Monoclinic Ga5P2AsBi2 from first principles

Ga5P2AsBi2 was modelled from B5P2AsSb2 (C2; itself made from BP by substitution) by replacing Sb by Bi, then replacing B by Ga.

The geometry is from r2SCAN (500 eV cutoff) under symmetry constraints. Values from the hybrid HSE06 and PBEsol follow a separate relaxation.

Computing times, on virtual CPUs of a shared AMD EPYC server
Method | k-points | One run
r2SCAN | 5×5×4 | 2.3 min on 1 CPU
PBEsol | 5×5×4 | 69 s on 1 CPU
r2SCAN+SOC | 5×5×4 | 2.8 min on 2 CPUs
PBE0 | 3×3×2 | 2 min on 1 CPU
HSE06 | 3×3×2 | 1.9 min on 1 CPU
One run is the wall time to compute the 10-atom cell from scratch, at fixed geometry with those k-points, plus any analysis of its bands, orbitals and charges, which differs between methods. Semilocal runs correct the energies, forces and stresses of PBE0 and HSE06 for a coarse k-mesh, and a single run's time leaves them out.

Spin-orbit coupling is left out of the properties listed below, though the crystal holds Bi. The formation energy's elemental references include orthorhombic P. The HSE06 k-mesh is coarse, which can put its gap about 0.05 eV off.

data_Ga5P2AsBi2
_symmetry_space_group_name_H-M 'C2'
_symmetry_Int_Tables_number 5
_cell_length_a 13.006
_cell_length_b 5.841
_cell_length_c 9.199
_cell_angle_alpha 90
_cell_angle_beta 134.8
_cell_angle_gamma 90
loop_
_atom_site_label
_atom_site_fract_x
_atom_site_fract_y
_atom_site_fract_z
Ga1 0.4247 0.1891 0.2285
Ga2 0 0.261 0
Ga3 0.1955 0.1809 0.5772
P1 0.1083 0.4491 0.3118
As1 0 0.9489 0.5
Bi1 0.1968 0.9509 0.1026

Band gap (eV): r2SCAN gives 0.26, HSE06 gives 0.58, PBEsol gives 0.00
Formation energy (eV/atom): r2SCAN gives −0.253, HSE06 gives −0.261, PBEsol gives −0.157
Volume per atom (Å³): r2SCAN gives 24.80, HSE06 gives 24.90, PBEsol gives 24.62
Bulk modulus (GPa): PBEsol gives 60
Harmonic-mean electron mass (m_e): HSE06 gives 0.033
Harmonic-mean hole mass (m_e): HSE06 gives 0.08

The r2SCAN gap is so narrow that the bands may be crossed or inverted. PBE0 typically makes a semiconductor's gap 0.5 eV too wide. The hybrid PBE0 in a DFT program disagrees on the band gap, giving 1.20 eV.

At 0 K, PBEsol finds no imaginary vibration at the zone centre.